Relaxed structures: SiC

Biaxial strain was applied to SiC in the (0001) plane. Positive strain is tensile. The atoms and the rest of the lattice relaxed, so that the only stress is the imposed one.

SiC (R3m), +2% biaxial strain in the (0001) plane, relaxed in r2SCAN (VASP):
{"group": "R3m", "cell": {"a": 3.139, "c": 67.761}, "sites": [["C", "3a", 0, 0, 0.0279], ["C", "3a", 0, 0, 0.1761], ["C", "3a", 0, 0, 0.3241], ["C", "3a", 0, 0, 0.3982], ["C", "3a", 0, 0, 0.4723], ["C", "3a", 0, 0, 0.5463], ["C", "3a", 0, 0, 0.6204], ["C", "3a", 0, 0, 0.7687], ["C", "3a", 0, 0, 0.9168], ["Si", "3a", 0, 0, 0.1481], ["Si", "3a", 0, 0, 0.2962], ["Si", "3a", 0, 0, 0.3703], ["Si", "3a", 0, 0, 0.4444], ["Si", "3a", 0, 0, 0.5184], ["Si", "3a", 0, 0, 0.5925], ["Si", "3a", 0, 0, 0.7407], ["Si", "3a", 0, 0, 0.8888], ["Si", "3a", 0, 0, 0.9999]]}

SiC (R3m), +3% biaxial strain in the (0001) plane, relaxed in r2SCAN (VASP):
{"group": "R3m", "cell": {"a": 3.169, "c": 67.658}, "sites": [["C", "3a", 0, 0, 0.0279], ["C", "3a", 0, 0, 0.1761], ["C", "3a", 0, 0, 0.3241], ["C", "3a", 0, 0, 0.3982], ["C", "3a", 0, 0, 0.4723], ["C", "3a", 0, 0, 0.5464], ["C", "3a", 0, 0, 0.6205], ["C", "3a", 0, 0, 0.7687], ["C", "3a", 0, 0, 0.9169], ["Si", "3a", 0, 0, 0.148], ["Si", "3a", 0, 0, 0.2961], ["Si", "3a", 0, 0, 0.3702], ["Si", "3a", 0, 0, 0.4443], ["Si", "3a", 0, 0, 0.5184], ["Si", "3a", 0, 0, 0.5925], ["Si", "3a", 0, 0, 0.7406], ["Si", "3a", 0, 0, 0.8888], ["Si", "3a", 0, 0, 0.9999]]}

SiC (R3m), +3% biaxial strain in the (0001) plane, other dimensions held, relaxed in r2SCAN (VASP):
{"group": "R3m", "cell": {"a": 3.169, "c": 67.982}, "sites": [["C", "3a", 0, 0, 0.0279], ["C", "3a", 0, 0, 0.1761], ["C", "3a", 0, 0, 0.3241], ["C", "3a", 0, 0, 0.3982], ["C", "3a", 0, 0, 0.4723], ["C", "3a", 0, 0, 0.5464], ["C", "3a", 0, 0, 0.6205], ["C", "3a", 0, 0, 0.7687], ["C", "3a", 0, 0, 0.9169], ["Si", "3a", 0, 0, 0.1481], ["Si", "3a", 0, 0, 0.2962], ["Si", "3a", 0, 0, 0.3702], ["Si", "3a", 0, 0, 0.4443], ["Si", "3a", 0, 0, 0.5184], ["Si", "3a", 0, 0, 0.5925], ["Si", "3a", 0, 0, 0.7406], ["Si", "3a", 0, 0, 0.8888], ["Si", "3a", 0, 0, 0.9999]]}
